Relaxed structures: Au4In7Sb

Hydrostatic pressure was applied to Au4In7Sb. The atoms and the lattice relaxed at each pressure.

Au4In7Sb (Amm2), relaxed in LAK (VASP):
{"group": "Amm2", "cell": {"a": 4.81, "b": 9.618, "c": 13.502}, "sites": [["Au", "2a", 0, 0, 0.0015], ["Au", "2a", 0, 0, 0.4927], ["Au", "4e", 0.5, 0.2495, 0.7522], ["In", "2b", 0.5, 0, 0.1261], ["In", "2b", 0.5, 0, 0.3711], ["In", "2b", 0.5, 0, 0.8803], ["In", "4d", 0, 0.247, 0.8748], ["In", "4d", 0, 0.2475, 0.125], ["Sb", "2b", 0.5, 0, 0.6245]]}

Au4In7Sb (Amm2), relaxed in LDA (SIESTA):
{"group": "Amm2", "cell": {"a": 4.602, "b": 9.231, "c": 12.954}, "sites": [["Au", "2a", 0, 0, 0.4967], ["Au", "2a", 0, 0, 0], ["Au", "4e", 0.5, 0.2499, 0.7513], ["In", "2b", 0.5, 0, 0.1253], ["In", "2b", 0.5, 0, 0.3713], ["In", "2b", 0.5, 0, 0.8785], ["In", "4d", 0, 0.2448, 0.1253], ["In", "4d", 0, 0.2487, 0.8753], ["Sb", "2b", 0.5, 0, 0.6243]]}

Au4In7Sb (Amm2), at 1 GPa, relaxed in PBEsol (GPAW):
{"group": "Amm2", "cell": {"a": 4.622, "b": 9.263, "c": 13.021}, "sites": [["Au", "2a", 0, 0, 0.4976], ["Au", "2a", 0, 0, 0.9998], ["Au", "4e", 0.5, 0.2492, 0.751], ["In", "2b", 0.5, 0, 0.1252], ["In", "2b", 0.5, 0, 0.3715], ["In", "2b", 0.5, 0, 0.8785], ["In", "4d", 0, 0.2445, 0.1254], ["In", "4d", 0, 0.2489, 0.8751], ["Sb", "2b", 0.5, 0, 0.6244]]}

Au4In7Sb (Amm2), at 1 GPa, relaxed in LAK (VASP):
{"group": "Amm2", "cell": {"a": 4.771, "b": 9.551, "c": 13.441}, "sites": [["Au", "2a", 0, 0, 0.0012], ["Au", "2a", 0, 0, 0.4932], ["Au", "4e", 0.5, 0.2497, 0.7521], ["In", "2b", 0.5, 0, 0.1256], ["In", "2b", 0.5, 0, 0.3714], ["In", "2b", 0.5, 0, 0.8799], ["In", "4d", 0, 0.2472, 0.8748], ["In", "4d", 0, 0.2476, 0.1251], ["Sb", "2b", 0.5, 0, 0.6245]]}

Au4In7Sb (Amm2), at 1 GPa, relaxed in LDA (SIESTA):
{"group": "Amm2", "cell": {"a": 4.586, "b": 9.193, "c": 12.91}, "sites": [["Au", "2a", 0, 0, 0], ["Au", "2a", 0, 0, 0.4966], ["Au", "4e", 0.5, 0.2496, 0.7513], ["In", "2b", 0.5, 0, 0.1254], ["In", "2b", 0.5, 0, 0.3712], ["In", "2b", 0.5, 0, 0.8787], ["In", "4d", 0, 0.2447, 0.1254], ["In", "4d", 0, 0.2486, 0.8752], ["Sb", "2b", 0.5, 0, 0.6243]]}

Au4In7Sb (Amm2), at 2 GPa, relaxed in PBEsol (GPAW):
{"group": "Amm2", "cell": {"a": 4.603, "b": 9.225, "c": 12.967}, "sites": [["Au", "2a", 0, 0, 0.4975], ["Au", "2a", 0, 0, 0.9998], ["Au", "4e", 0.5, 0.2491, 0.751], ["In", "2b", 0.5, 0, 0.1253], ["In", "2b", 0.5, 0, 0.3714], ["In", "2b", 0.5, 0, 0.8786], ["In", "4d", 0, 0.2445, 0.1254], ["In", "4d", 0, 0.2487, 0.8751], ["Sb", "2b", 0.5, 0, 0.6243]]}

Au4In7Sb (Amm2), at 2 GPa, relaxed in LAK (VASP):
{"group": "Amm2", "cell": {"a": 4.729, "b": 9.504, "c": 13.383}, "sites": [["Au", "2a", 0, 0, 0.0001], ["Au", "2a", 0, 0, 0.4945], ["Au", "4e", 0.5, 0.2495, 0.2521], ["In", "2b", 0.5, 0, 0.1255], ["In", "2b", 0.5, 0, 0.3714], ["In", "2b", 0.5, 0, 0.8779], ["In", "4d", 0, 0.2464, 0.1252], ["In", "4d", 0, 0.2482, 0.8753], ["Sb", "2b", 0.5, 0, 0.6253]]}

Au4In7Sb (Amm2), at 2 GPa, relaxed in LDA (SIESTA):
{"group": "Amm2", "cell": {"a": 4.57, "b": 9.16, "c": 12.865}, "sites": [["Au", "2a", 0, 0, 0.0001], ["Au", "2a", 0, 0, 0.4966], ["Au", "4e", 0.5, 0.2496, 0.7514], ["In", "2b", 0.5, 0, 0.1254], ["In", "2b", 0.5, 0, 0.3712], ["In", "2b", 0.5, 0, 0.8787], ["In", "4d", 0, 0.2447, 0.1254], ["In", "4d", 0, 0.2484, 0.8752], ["Sb", "2b", 0.5, 0, 0.6241]]}

Au4In7Sb (Amm2), at 3 GPa, relaxed in PBEsol (GPAW):
{"group": "Amm2", "cell": {"a": 4.588, "b": 9.184, "c": 12.923}, "sites": [["Au", "2a", 0, 0, 0.4974], ["Au", "2a", 0, 0, 0.9998], ["Au", "4e", 0.5, 0.249, 0.7511], ["In", "2b", 0.5, 0, 0.1252], ["In", "2b", 0.5, 0, 0.3714], ["In", "2b", 0.5, 0, 0.8787], ["In", "4d", 0, 0.2444, 0.1255], ["In", "4d", 0, 0.2486, 0.875], ["Sb", "2b", 0.5, 0, 0.6243]]}

Au4In7Sb (Amm2), at 3 GPa, relaxed in LAK (VASP):
{"group": "Amm2", "cell": {"a": 4.702, "b": 9.462, "c": 13.327}, "sites": [["Au", "2a", 0, 0, 0.4949], ["Au", "2a", 0, 0, 0.9996], ["Au", "4e", 0.5, 0.2483, 0.2522], ["In", "2b", 0.5, 0, 0.1251], ["In", "2b", 0.5, 0, 0.3726], ["In", "2b", 0.5, 0, 0.8767], ["In", "4d", 0, 0.2478, 0.125], ["In", "4d", 0, 0.2489, 0.8753], ["Sb", "2b", 0.5, 0, 0.626]]}

Au4In7Sb (Amm2), at 3 GPa, relaxed in LDA (SIESTA):
{"group": "Amm2", "cell": {"a": 4.554, "b": 9.125, "c": 12.825}, "sites": [["Au", "2a", 0, 0, 0.0001], ["Au", "2a", 0, 0, 0.4966], ["Au", "4e", 0.5, 0.2495, 0.7514], ["In", "2b", 0.5, 0, 0.1253], ["In", "2b", 0.5, 0, 0.3711], ["In", "2b", 0.5, 0, 0.8788], ["In", "4d", 0, 0.2447, 0.1254], ["In", "4d", 0, 0.2483, 0.8751], ["Sb", "2b", 0.5, 0, 0.6242]]}

Au4In7Sb (Amm2), at 4 GPa, relaxed in PBEsol (GPAW):
{"group": "Amm2", "cell": {"a": 4.569, "b": 9.147, "c": 12.885}, "sites": [["Au", "2a", 0, 0, 0.4973], ["Au", "2a", 0, 0, 0.9998], ["Au", "4e", 0.5, 0.2488, 0.7512], ["In", "2b", 0.5, 0, 0.1252], ["In", "2b", 0.5, 0, 0.3712], ["In", "2b", 0.5, 0, 0.8788], ["In", "4d", 0, 0.2444, 0.1255], ["In", "4d", 0, 0.2485, 0.875], ["Sb", "2b", 0.5, 0, 0.6243]]}

Au4In7Sb (Amm2), at 4 GPa, relaxed in LAK (VASP):
{"group": "Amm2", "cell": {"a": 4.682, "b": 9.397, "c": 13.264}, "sites": [["Au", "2a", 0, 0, 0.495], ["Au", "2a", 0, 0, 0.9995], ["Au", "4e", 0.5, 0.2491, 0.2522], ["In", "2b", 0.5, 0, 0.1247], ["In", "2b", 0.5, 0, 0.3719], ["In", "2b", 0.5, 0, 0.8773], ["In", "4d", 0, 0.2461, 0.1257], ["In", "4d", 0, 0.2484, 0.8753], ["Sb", "2b", 0.5, 0, 0.6253]]}

Au4In7Sb (Amm2), at 4 GPa, relaxed in LDA (SIESTA):
{"group": "Amm2", "cell": {"a": 4.54, "b": 9.093, "c": 12.785}, "sites": [["Au", "2a", 0, 0, 0.0001], ["Au", "2a", 0, 0, 0.4965], ["Au", "4e", 0.5, 0.2494, 0.7514], ["In", "2b", 0.5, 0, 0.1253], ["In", "2b", 0.5, 0, 0.3711], ["In", "2b", 0.5, 0, 0.8789], ["In", "4d", 0, 0.2447, 0.1255], ["In", "4d", 0, 0.2482, 0.8751], ["Sb", "2b", 0.5, 0, 0.6242]]}
